CsKSb2O4 (C2)

This crystal was derived from CsSbO2 (C2/c) by replacing 50% of the Cs by K in an ordered pattern.

Our DFT code relaxed the cell in HSE06, with our DFT code's soft PAW datasets, plane waves to 420 eV, Gaussian smearing of 0.02 eV. A copy was also relaxed with r2SCAN (our DFT code) and the machine-learned potential SevenNet-l3i5+D3(BJ).

Computing times, on virtual CPUs of a shared AMD EPYC server
Method | k-points | One run
HSE06 (our DFT code) | 5×5×6 | 92 s on 4 CPUs
r2SCAN (our DFT code) | 5×5×6 | 1.9 min on 1 CPU
OFR2 (VASP) | 5×5×6 | not given
r2SCAN+rVV10 (VASP) | 5×5×6 | not given
B3PW91 (VASP) | 3×3×3 | not given
SevenNet-l3i5+D3(BJ) | n/a | under 1 s on 1 CPU
One run is the wall time to compute the 8-atom cell from scratch, at fixed geometry with those k-points, plus any analysis of its bands, orbitals and charges, which differs between methods. Semilocal runs correct the energies, forces and stresses of B3PW91 (VASP) for a coarse k-mesh, and a single run's time leaves them out.

Spin-orbit coupling is left out of the properties listed below, though the crystal holds Sb.

Property | HSE06 | r2SCAN | SevenNet-l3i5+D3(BJ)
Band gap (eV) | 3.31 | 2.72 | n/a
Formation energy (eV/atom) | −1.481 | −1.623 | −1.574
Volume per atom (Å³) | 23.69 | 22.67 | 21.94
Bulk modulus (GPa) | n/a | n/a | 21
Harmonic-mean electron mass (m_e) | n/a | 0.843 | n/a
Shear modulus (GPa) | n/a | n/a | 10

At 0 K, HSE06 finds no imaginary vibration at the zone centre. Its HSE06 energy of mixing from CsSbO2 and KSbO2 in the C2/c structure is +13 meV/atom.

The crystal is monoclinic (C2). Its primitive cell in JSON:
{"lattice_angstrom": [[3.9535, -5.2443, -0.1101], [3.9535, 5.2443, -0.1101], [-3.0042, 0.0, 4.655]], "species": ["O", "O", "O", "O", "Sb", "Sb", "K", "Cs"], "fractional": [[0.7105, 0.6545, 0.2115], [0.2741, 0.3632, 0.786], [0.3455, 0.2895, 0.2885], [0.6368, 0.7259, 0.714], [0.416, 0.584, 0.25], [0.5701, 0.4299, 0.75], [0.8899, 0.1101, 0.25], [0.1572, 0.8428, 0.75]]}